Relaxed structures: CdPt3

In CdPt3, one Cd atom in 8 was replaced by In or La. All runs used one cell of 32 atoms, in which the atoms and the lattice relaxed.

In substituting for Cd in CdPt3 (Pm-3m), 1 in 8, relaxed in PBEsol (VASP):
{"group": "Pm-3m", "cell": {"a": 7.965}, "sites": [["Cd", "1b", 0.5, 0.5, 0.5], ["Cd", "3c", 0, 0.5, 0.5], ["Cd", "3d", 0, 0, 0.5], ["In", "1a", 0, 0, 0], ["Pt", "12i", 0, 0.2496, 0.2496], ["Pt", "12j", 0.2502, 0.2502, 0.5]]}

La substituting for Cd in CdPt3 (Pm-3m), 1 in 8, relaxed in PBEsol (VASP):
{"group": "Pm-3m", "cell": {"a": 8.011}, "sites": [["Cd", "1b", 0.5, 0.5, 0.5], ["Cd", "3c", 0, 0.5, 0.5], ["Cd", "3d", 0, 0, 0.5], ["La", "1a", 0, 0, 0], ["Pt", "12i", 0, 0.2558, 0.2558], ["Pt", "12j", 0.2508, 0.2508, 0.5]]}
